Relaxed structures: Pb3Hg2Te5

In Pb3Hg2Te5, every Te atom was replaced by S or Se. Each began in the structure of Pb3Hg2Te5, and the atoms and the lattice relaxed within its symmetry.

Pb3Hg2Te5 (C2/m), unstable to distortion according to a learned potential, relaxed in r2SCAN (VASP):
{"group": "C2/m", "cell": {"a": 14.814, "b": 4.513, "c": 10.979, "beta": 118.59}, "sites": [["Hg", "4i", 0.1915, 0.5, 0.2944], ["Pb", "2d", 0, 0.5, 0.5], ["Pb", "4i", 0.0994, 0, 0.8925], ["Te", "2b", 0, 0.5, 0], ["Te", "4i", 0.1086, 0, 0.4027], ["Te", "4i", 0.2078, 0.5, 0.7947]]}

Pb3Hg2Te5 (C2/m), unstable to distortion according to a learned potential, relaxed in vdW-DF-cx (SIESTA):
{"group": "C2/m", "cell": {"a": 14.747, "b": 4.482, "c": 10.884, "beta": 118.97}, "sites": [["Hg", "4i", 0.191, 0.5, 0.2947], ["Pb", "2d", 0, 0.5, 0.5], ["Pb", "4i", 0.0991, 0, 0.8895], ["Te", "2b", 0, 0.5, 0], ["Te", "4i", 0.1127, 0, 0.407], ["Te", "4i", 0.2111, 0.5, 0.7949]]}

Pb3Hg2S5 (C2/m), unstable to distortion according to a learned potential, relaxed in PBEsol (VASP):
{"group": "C2/m", "cell": {"a": 13.275, "b": 4.036, "c": 9.933, "beta": 117.92}, "sites": [["Hg", "4i", 0.1995, 0.5, 0.3031], ["Pb", "2d", 0, 0.5, 0.5], ["Pb", "4i", 0.0992, 0, 0.8975], ["S", "2b", 0, 0.5, 0], ["S", "4i", 0.1089, 0, 0.3974], ["S", "4i", 0.2099, 0.5, 0.7904]]}

Pb3Hg2S5 (C2/m), unstable to distortion according to a learned potential, relaxed in vdW-DF-cx (SIESTA):
{"group": "C2/m", "cell": {"a": 13.441, "b": 4.078, "c": 9.997, "beta": 118.63}, "sites": [["Hg", "4i", 0.1979, 0.5, 0.3021], ["Pb", "2d", 0, 0.5, 0.5], ["Pb", "4i", 0.0994, 0, 0.8958], ["S", "2b", 0, 0.5, 0], ["S", "4i", 0.1124, 0, 0.4025], ["S", "4i", 0.2116, 0.5, 0.7921]]}

Pb3Hg2Se5 (C2/m), unstable to distortion according to a learned potential, relaxed in PBEsol (VASP):
{"group": "C2/m", "cell": {"a": 13.773, "b": 4.208, "c": 10.25, "beta": 118.42}, "sites": [["Hg", "4i", 0.1962, 0.5, 0.2997], ["Pb", "2d", 0, 0.5, 0.5], ["Pb", "4i", 0.0992, 0, 0.8948], ["Se", "2b", 0, 0.5, 0], ["Se", "4i", 0.1105, 0, 0.4026], ["Se", "4i", 0.2096, 0.5, 0.7935]]}

Pb3Hg2Se5 (C2/m), unstable to distortion according to a learned potential, relaxed in vdW-DF-cx (SIESTA):
{"group": "C2/m", "cell": {"a": 13.94, "b": 4.238, "c": 10.349, "beta": 118.81}, "sites": [["Hg", "4i", 0.1945, 0.5, 0.2984], ["Pb", "2d", 0, 0.5, 0.5], ["Pb", "4i", 0.0994, 0, 0.8928], ["Se", "2b", 0, 0.5, 0], ["Se", "4i", 0.1135, 0, 0.4055], ["Se", "4i", 0.212, 0.5, 0.7934]]}
